Crystal record: MgCo2AsP (Fmm2)

This crystal was built from MgCo2P2 (I4/mmm) by replacing 50% of the P by As in an ordered pattern, then rearranging the As and P atoms into a pattern of space group Fmm2.

How was it computed?
r2SCAN: meta-GGA DFT (our DFT code), gave the structure
HSE06: hybrid DFT (our DFT code), at the r2SCAN geometry

Computing times, on virtual CPUs of a shared AMD EPYC server
Method | k-points | One run
r2SCAN (our DFT code) | 7×7×7 | 3.8 min on 4 CPUs
r2SCAN (VASP) | 7×7×7 | not given
TM (VASP) | 7×7×7 | not given
r2SCAN+rVV10 (our DFT code) | 7×7×7 | 2.7 min on 2 CPUs
HSE06 (our DFT code) | 7×7×7 | 4 min on 16 CPUs
HISS (our DFT code) | 7×7×7 | 5.3 min on 16 CPUs
PBEsol+DMFT (w2dynamics) | 8×8×8 | not given
One run is the wall time to compute the 15-atom cell from scratch, at fixed geometry with those k-points, plus any analysis of its bands, orbitals and charges, which differs between methods. DMFT's k-points and times are for primitive cells, which can have fewer atoms, and one run covers its bands and all the iterations of its loop.

r2SCAN tends to overstate a metal's moments. The formation energy's elemental references include orthorhombic P. HSE06 tends to make a metal's bands too wide and its moments too large, so a GGA is often nearer to measurement. The density of states is a broadened average over interpolated bands, and can be 20% or more from the value at the Fermi level itself. The spins were started parallel, and another order may lie lower.

Where are the atoms?
The crystal is orthorhombic (Fmm2). Its primitive cell in fractional coordinates:
a, b, c = 5.371, 5.371, 8.639 Å; α, β, γ = 99.33°, 80.67°, 61.4°
Mg 0.3465 0.681 0.3344
Mg 0.681 0.3465 0.6656
Mg 0.0091 0.0091 0
As 0.723 0.0545 0.3315
As 0.0545 0.723 0.6685
As 0.6264 0.6264 0
P 0.372 0.372 0
P 0.9753 0.3103 0.335
P 0.3103 0.9753 0.665
Co 0.4148 0.1004 0.1669
Co 0.7533 0.7533 0.5
Co 0.1004 0.4148 0.8331
Co 0.9335 0.5817 0.1669
Co 0.2533 0.2533 0.5
Co 0.5817 0.9335 0.8331

What does the calculation predict?
Property | Method and value
Formation energy (eV/atom) | r2SCAN gives −0.398
Spin moment per atom (μB) | r2SCAN gives 0.24, HSE06 gives 0.28
Volume per atom (Å³) | r2SCAN gives 13.83
Density of states within 0.4 eV of E_F (states/eV per atom) | r2SCAN gives 0.39, HSE06 gives 0.28

It has no band gap in r2SCAN. It has none in HSE06 or HISS either. LDA in the program VASP disagrees on the density of states within 0.4 eV of E_F, giving 0.67 states/eV per atom. The hybrid HISS in our DFT code disagrees on the spin moment per atom, giving 0.53 μB. Dynamical mean-field theory (PBEsol+DMFT in w2dynamics; U = 7.3 eV and J = 0.88 eV on Co d; a static U of 2 eV on As p and 2 eV on P p) describes the paramagnet at 600 K. Such results depend on U and J, and some true Mott insulators stay metals. The paramagnet is a Fermi liquid. It has a mass enhancement of 1.4 and no large unscreened d moment.

What is known of its stability?
At 0 K, the machine-learned potential PET-OMat-S finds no imaginary vibration in a supercell of 60 atoms.